Relaxed structures: KOsOCl4

Sheets with different numbers of (100) layers were taken from layered KOsOCl4, stacked as in the bulk. Indices refer to the conventional cell of the ordered crystal (C2/m). Each sheet stands free in vacuum, and its atoms and in-plane lattice relaxed.

KOsOCl4 (C2/m), spin-polarized, relaxed in r2SCAN+D3(BJ):
{"group": "C2/m", "cell": {"a": 12.194, "b": 3.692, "c": 7.242, "beta": 108.29}, "sites": [["Cl", "4i", 0.1394, 0.5, 0.3402], ["Cl", "4i", 0.1458, 0.5, 0.8034], ["K", "2a", 0, 0, 0], ["O", "2c", 0, 0, 0.5], ["Os", "2d", 0, 0.5, 0.5]]}

KOsOCl4 (C2/m), spin-polarized, relaxed in rVV10:
{"group": "C2/m", "cell": {"a": 12.061, "b": 3.739, "c": 7.265, "beta": 108.47}, "sites": [["Cl", "4i", 0.1429, 0.5, 0.3381], ["Cl", "4i", 0.1497, 0.5, 0.8089], ["K", "2a", 0, 0, 0], ["O", "2c", 0, 0, 0.5], ["Os", "2d", 0, 0.5, 0.5]]}

A sheet of KOsOCl4 (C2/m), 1 layer, spin-polarized, relaxed in r2SCAN+D3(BJ):
7
Lattice="3.6775 0 0 0 7.2361 0 0 0 16.4247" pbc="T T F"
Cl 1.839 1.96 6.549
Cl 1.839 5.276 6.549
K 0 0 8.212
O 0 3.618 8.212
Os 1.839 3.618 8.212
Cl 1.839 1.96 9.876
Cl 1.839 5.276 9.876

A sheet of KOsOCl4 (C2/m), 1 layer, spin-polarized, relaxed in rVV10:
7
Lattice="3.7228 0 0 0 7.2366 0 0 0 16.4247" pbc="T T F"
Cl 1.861 1.933 6.523
Cl 1.861 5.304 6.523
K 0 0 8.212
O 0 3.618 8.212
Os 1.861 3.618 8.212
Cl 1.861 1.933 9.902
Cl 1.861 5.304 9.902

A sheet of KOsOCl4 (C2/m), 2 layers, spin-polarized, relaxed in r2SCAN+D3(BJ):
14
Lattice="3.6782 0 0 0 7.2484 0 0 0 22.1444" pbc="T T F"
Cl 1.839 1.964 6.491
Cl 1.839 5.277 6.514
O 0 3.61 8.171
Os 1.839 3.606 8.168
K 0 7.227 8.169
Cl 1.839 1.924 9.792
Cl 1.839 5.264 9.846
Cl 0 0.077 12.299
Cl 0 3.417 12.352
Os 0 1.735 13.976
O 1.839 1.731 13.973
K 1.839 5.362 13.976
Cl 0 0.064 15.631
Cl 0 3.377 15.653

A sheet of KOsOCl4 (C2/m), 2 layers, spin-polarized, relaxed in rVV10:
14
Lattice="3.725 0 0 0 7.2546 0 0 0 22.1444" pbc="T T F"
Cl 1.862 1.937 6.496
Cl 1.862 5.303 6.518
O 0 3.611 8.204
Os 1.862 3.606 8.2
K 0 7.23 8.188
Cl 1.862 1.893 9.845
Cl 1.862 5.297 9.9
Cl 0 0.049 12.244
Cl 0 3.453 12.299
Os 0 1.74 13.944
O 1.862 1.735 13.94
K 1.862 5.37 13.957
Cl 0 0.042 15.627
Cl 0 3.408 15.649
